Relaxed structures: La5CuBi3

In La5CuBi3, one Cu atom in 4 was replaced by Co, Pd or Ag. All runs used one cell of 36 atoms, in which the atoms and the lattice relaxed.

La5CuBi3 (P63/mcm), relaxed in r2SCAN:
{"group": "P6_3/mcm", "cell": {"a": 9.833, "c": 6.758}, "sites": [["Bi", "6g", 0, 0.3831, 0.25], ["Cu", "2b", 0, 0, 0], ["La", "4d", "1/3", "2/3", 0], ["La", "6g", 0, 0.2567, 0.75]]}

La5CuBi3 (P63/mcm), relaxed in r2SCAN+rVV10:
{"group": "P6_3/mcm", "cell": {"a": 9.781, "c": 6.708}, "sites": [["Bi", "6g", 0, 0.383, 0.25], ["Cu", "2b", 0, 0, 0], ["La", "4d", "1/3", "2/3", 0], ["La", "6g", 0, 0.2577, 0.75]]}

Co substituting for Cu in La5CuBi3 (P63/mcm), 1 in 4, spin-polarized, relaxed in r2SCAN:
{"group": "P-31m", "cell": {"a": 9.818, "c": 13.609}, "sites": [["Bi", "6k", 0, 0.3802, 0.3757], ["Bi", "6k", 0, 0.3929, 0.873], ["Co", "1a", 0, 0, 0], ["Cu", "1b", 0, 0, 0.5], ["Cu", "2e", 0, 0, 0.2817], ["La", "2c", "1/3", "2/3", 0], ["La", "2d", "1/3", "2/3", 0.5], ["La", "4h", "1/3", "2/3", 0.2506], ["La", "6k", 0, 0.2378, 0.1174], ["La", "6k", 0, 0.2634, 0.6239]]}

Co substituting for Cu in La5CuBi3 (P63/mcm), 1 in 4, spin-polarized, relaxed in PBEsol:
{"group": "P-31m", "cell": {"a": 9.685, "c": 13.253}, "sites": [["Bi", "6k", 0, 0.3813, 0.3748], ["Bi", "6k", 0, 0.3921, 0.8734], ["Co", "1a", 0, 0, 0], ["Cu", "1b", 0, 0, 0.5], ["Cu", "2e", 0, 0, 0.268], ["La", "2c", "1/3", "2/3", 0], ["La", "2d", "1/3", "2/3", 0.5], ["La", "4h", "1/3", "2/3", 0.25], ["La", "6k", 0, 0.2421, 0.1185], ["La", "6k", 0, 0.2629, 0.6237]]}

Co substituting for Cu in La5CuBi3 (P63/mcm), 1 in 4, spin-polarized, relaxed in r2SCAN+rVV10:
{"group": "P-31m", "cell": {"a": 9.783, "c": 13.443}, "sites": [["Bi", "6k", 0, 0.3784, 0.3749], ["Bi", "6k", 0, 0.3925, 0.8737], ["Co", "1a", 0, 0, 0], ["Cu", "1b", 0, 0, 0.5], ["Cu", "2e", 0, 0, 0.2946], ["La", "2c", "1/3", "2/3", 0], ["La", "2d", "1/3", "2/3", 0.5], ["La", "4h", "1/3", "2/3", 0.2504], ["La", "6k", 0, 0.2381, 0.1191], ["La", "6k", 0, 0.2676, 0.6237]]}

Pd substituting for Cu in La5CuBi3 (P63/mcm), 1 in 4, relaxed in r2SCAN:
{"group": "P-31m", "cell": {"a": 9.836, "c": 13.523}, "sites": [["Bi", "6k", 0, 0.3826, 0.3755], ["Bi", "6k", 0, 0.3853, 0.8742], ["Cu", "1b", 0, 0, 0.5], ["Cu", "2e", 0, 0, 0.2533], ["La", "2c", "1/3", "2/3", 0], ["La", "2d", "1/3", "2/3", 0.5], ["La", "4h", "1/3", "2/3", 0.2507], ["La", "6k", 0, 0.2551, 0.1252], ["La", "6k", 0, 0.2579, 0.625], ["Pd", "1a", 0, 0, 0]]}

Pd substituting for Cu in La5CuBi3 (P63/mcm), 1 in 4, relaxed in PBEsol:
{"group": "P-31m", "cell": {"a": 9.7, "c": 13.251}, "sites": [["Bi", "6k", 0, 0.383, 0.3754], ["Bi", "6k", 0, 0.3861, 0.8743], ["Cu", "1b", 0, 0, 0.5], ["Cu", "2e", 0, 0, 0.2536], ["La", "2c", "1/3", "2/3", 0], ["La", "2d", "1/3", "2/3", 0.5], ["La", "4h", "1/3", "2/3", 0.2506], ["La", "6k", 0, 0.2563, 0.1248], ["La", "6k", 0, 0.2599, 0.6248], ["Pd", "1a", 0, 0, 0]]}

Pd substituting for Cu in La5CuBi3 (P63/mcm), 1 in 4, relaxed in r2SCAN+rVV10:
{"group": "P-31m", "cell": {"a": 9.788, "c": 13.41}, "sites": [["Bi", "6k", 0, 0.3828, 0.3756], ["Bi", "6k", 0, 0.3849, 0.8742], ["Cu", "1b", 0, 0, 0.5], ["Cu", "2e", 0, 0, 0.2499], ["La", "2c", "1/3", "2/3", 0], ["La", "2d", "1/3", "2/3", 0.5], ["La", "4h", "1/3", "2/3", 0.2507], ["La", "6k", 0, 0.2567, 0.1248], ["La", "6k", 0, 0.2581, 0.6252], ["Pd", "1a", 0, 0, 0]]}

Pd substituting for Cu in La5CuBi3 (P63/mcm), 1 in 4, relaxed in HSE06:
{"group": "P-31m", "cell": {"a": 9.793, "c": 13.517}, "sites": [["Bi", "6k", 0, 0.3814, 0.3753], ["Bi", "6k", 0, 0.3847, 0.8742], ["Cu", "1b", 0, 0, 0.5], ["Cu", "2e", 0, 0, 0.2534], ["La", "2c", "1/3", "2/3", 0], ["La", "2d", "1/3", "2/3", 0.5], ["La", "4h", "1/3", "2/3", 0.2505], ["La", "6k", 0, 0.259, 0.1234], ["La", "6k", 0, 0.2636, 0.6249], ["Pd", "1a", 0, 0, 0]]}

Ag substituting for Cu in La5CuBi3 (P63/mcm), 1 in 4, relaxed in r2SCAN:
{"group": "P-31m", "cell": {"a": 9.853, "c": 13.516}, "sites": [["Ag", "1a", 0, 0, 0], ["Bi", "6k", 0, 0.3783, 0.8747], ["Bi", "6k", 0, 0.3848, 0.3763], ["Cu", "1b", 0, 0, 0.5], ["Cu", "2e", 0, 0, 0.219], ["La", "2c", "1/3", "2/3", 0], ["La", "2d", "1/3", "2/3", 0.5], ["La", "4h", "1/3", "2/3", 0.2511], ["La", "6k", 0, 0.2526, 0.6259], ["La", "6k", 0, 0.2693, 0.1285]]}

Ag substituting for Cu in La5CuBi3 (P63/mcm), 1 in 4, relaxed in PBEsol:
{"group": "P-31m", "cell": {"a": 9.709, "c": 13.257}, "sites": [["Ag", "1a", 0, 0, 0], ["Bi", "6k", 0, 0.3794, 0.875], ["Bi", "6k", 0, 0.3848, 0.3763], ["Cu", "1b", 0, 0, 0.5], ["Cu", "2e", 0, 0, 0.2346], ["La", "2c", "1/3", "2/3", 0], ["La", "2d", "1/3", "2/3", 0.5], ["La", "4h", "1/3", "2/3", 0.2507], ["La", "6k", 0, 0.2561, 0.6259], ["La", "6k", 0, 0.2688, 0.1283]]}

Ag substituting for Cu in La5CuBi3 (P63/mcm), 1 in 4, relaxed in r2SCAN+rVV10:
{"group": "P-31m", "cell": {"a": 9.802, "c": 13.412}, "sites": [["Ag", "1a", 0, 0, 0], ["Bi", "6k", 0, 0.3782, 0.8747], ["Bi", "6k", 0, 0.3848, 0.3764], ["Cu", "1b", 0, 0, 0.5], ["Cu", "2e", 0, 0, 0.2206], ["La", "2c", "1/3", "2/3", 0], ["La", "2d", "1/3", "2/3", 0.5], ["La", "4h", "1/3", "2/3", 0.2509], ["La", "6k", 0, 0.2536, 0.626], ["La", "6k", 0, 0.2699, 0.1283]]}

Ag substituting for Cu in La5CuBi3 (P63/mcm), 1 in 4, relaxed in HSE06:
{"group": "P-31m", "cell": {"a": 9.81, "c": 13.517}, "sites": [["Ag", "1a", 0, 0, 0], ["Bi", "6k", 0, 0.3783, 0.8748], ["Bi", "6k", 0, 0.3832, 0.3761], ["Cu", "1b", 0, 0, 0.5], ["Cu", "2e", 0, 0, 0.2295], ["La", "2c", "1/3", "2/3", 0], ["La", "2d", "1/3", "2/3", 0.5], ["La", "4h", "1/3", "2/3", 0.2508], ["La", "6k", 0, 0.2601, 0.6258], ["La", "6k", 0, 0.2717, 0.1277]]}
